Relaxed structures: HfTiZr4Ga4

In HfTiZr4Ga4, every Ga atom was replaced by Si, In or Sn. Each began in the structure of HfTiZr4Ga4, and the atoms and the lattice relaxed within its symmetry.

HfTiZr4Ga4 (P4/m), spin-polarized, relaxed in HISS:
{"group": "P4/m", "cell": {"a": 7.168, "c": 3.757}, "sites": [["Ga", "4j", 0.1246, 0.3786, 0], ["Hf", "1c", 0.5, 0.5, 0], ["Ti", "1a", 0, 0, 0], ["Zr", "4k", 0.1723, 0.6828, 0.5]]}

HfTiZr4Si4 (P4/m), relaxed in PBEsol:
{"group": "P4/m", "cell": {"a": 6.919, "c": 3.684}, "sites": [["Hf", "1c", 0.5, 0.5, 0], ["Si", "4j", 0.1221, 0.3731, 0], ["Ti", "1a", 0, 0, 0], ["Zr", "4k", 0.172, 0.6762, 0.5]]}

HfTiZr4Si4 (P4/m), relaxed in HSE06:
{"group": "P4/m", "cell": {"a": 6.953, "c": 3.719}, "sites": [["Hf", "1c", 0.5, 0.5, 0], ["Si", "4j", 0.1223, 0.3726, 0], ["Ti", "1a", 0, 0, 0], ["Zr", "4k", 0.1705, 0.6759, 0.5]]}

HfTiZr4Si4 (P4/m), relaxed in HISS:
{"group": "P4/m", "cell": {"a": 6.934, "c": 3.721}, "sites": [["Hf", "1c", 0.5, 0.5, 0], ["Si", "4j", 0.1222, 0.3726, 0], ["Ti", "1a", 0, 0, 0], ["Zr", "4k", 0.1703, 0.6761, 0.5]]}

HfTiZr4In4 (P4/m), spin-polarized, unstable to distortion according to a learned potential, relaxed in PBEsol:
{"group": "P4/m", "cell": {"a": 7.523, "c": 3.858}, "sites": [["Hf", "1c", 0.5, 0.5, 0], ["In", "4j", 0.1268, 0.3641, 0], ["Ti", "1a", 0, 0, 0], ["Zr", "4k", 0.1743, 0.6698, 0.5]]}

HfTiZr4In4 (P4/m), spin-polarized, unstable to distortion according to a learned potential, relaxed in HSE06:
{"group": "P4/m", "cell": {"a": 7.596, "c": 3.9}, "sites": [["Hf", "1c", 0.5, 0.5, 0], ["In", "4j", 0.1293, 0.3706, 0], ["Ti", "1a", 0, 0, 0], ["Zr", "4k", 0.1712, 0.6774, 0.5]]}

HfTiZr4In4 (P4/m), spin-polarized, unstable to distortion according to a learned potential, relaxed in HISS:
{"group": "P4/m", "cell": {"a": 7.592, "c": 3.892}, "sites": [["Hf", "1c", 0.5, 0.5, 0], ["In", "4j", 0.1292, 0.3723, 0], ["Ti", "1a", 0, 0, 0], ["Zr", "4k", 0.1714, 0.6786, 0.5]]}

HfTiZr4Sn4 (P4/m), relaxed in PBEsol:
{"group": "P4/m", "cell": {"a": 7.459, "c": 3.883}, "sites": [["Hf", "1c", 0.5, 0.5, 0], ["Sn", "4j", 0.1319, 0.3581, 0], ["Ti", "1a", 0, 0, 0], ["Zr", "4k", 0.169, 0.6638, 0.5]]}

HfTiZr4Sn4 (P4/m), relaxed in HSE06:
{"group": "P4/m", "cell": {"a": 7.49, "c": 3.921}, "sites": [["Hf", "1c", 0.5, 0.5, 0], ["Sn", "4j", 0.1322, 0.3589, 0], ["Ti", "1a", 0, 0, 0], ["Zr", "4k", 0.1674, 0.6657, 0.5]]}

HfTiZr4Sn4 (P4/m), relaxed in HISS:
{"group": "P4/m", "cell": {"a": 7.456, "c": 3.931}, "sites": [["Hf", "1c", 0.5, 0.5, 0], ["Sn", "4j", 0.1319, 0.3594, 0], ["Ti", "1a", 0, 0, 0], ["Zr", "4k", 0.1672, 0.6666, 0.5]]}

HfTiZr4Sn4 (P4/m), held on the lattice of HfTiZr4Ga4, relaxed in r2SCAN (doubtful):
{"group": "P4/m", "cell": {"a": 7.155, "c": 3.784}, "sites": [["Hf", "1c", 0.5, 0.5, 0], ["Sn", "4j", 0.1307, 0.3588, 0], ["Ti", "1a", 0, 0, 0], ["Zr", "4k", 0.1696, 0.6659, 0.5]]}

HfTiZr4Sn4 (P4/m), held on the lattice of HfTiZr4Ga4, relaxed in PBEsol:
{"group": "P4/m", "cell": {"a": 7.114, "c": 3.709}, "sites": [["Hf", "1c", 0.5, 0.5, 0], ["Sn", "4j", 0.1302, 0.3586, 0], ["Ti", "1a", 0, 0, 0], ["Zr", "4k", 0.1703, 0.6655, 0.5]]}

HfTiZr4Sn4 (P4/m), held on the lattice of HfTiZr4Ga4, relaxed in HSE06:
{"group": "P4/m", "cell": {"a": 7.178, "c": 3.766}, "sites": [["Hf", "1c", 0.5, 0.5, 0], ["Sn", "4j", 0.1308, 0.3592, 0], ["Ti", "1a", 0, 0, 0], ["Zr", "4k", 0.1688, 0.6668, 0.5]]}

HfTiZr4Sn4 (P4/m), held on the lattice of HfTiZr4Ga4, relaxed in HISS:
{"group": "P4/m", "cell": {"a": 7.169, "c": 3.755}, "sites": [["Hf", "1c", 0.5, 0.5, 0], ["Sn", "4j", 0.1307, 0.3598, 0], ["Ti", "1a", 0, 0, 0], ["Zr", "4k", 0.1685, 0.6675, 0.5]]}
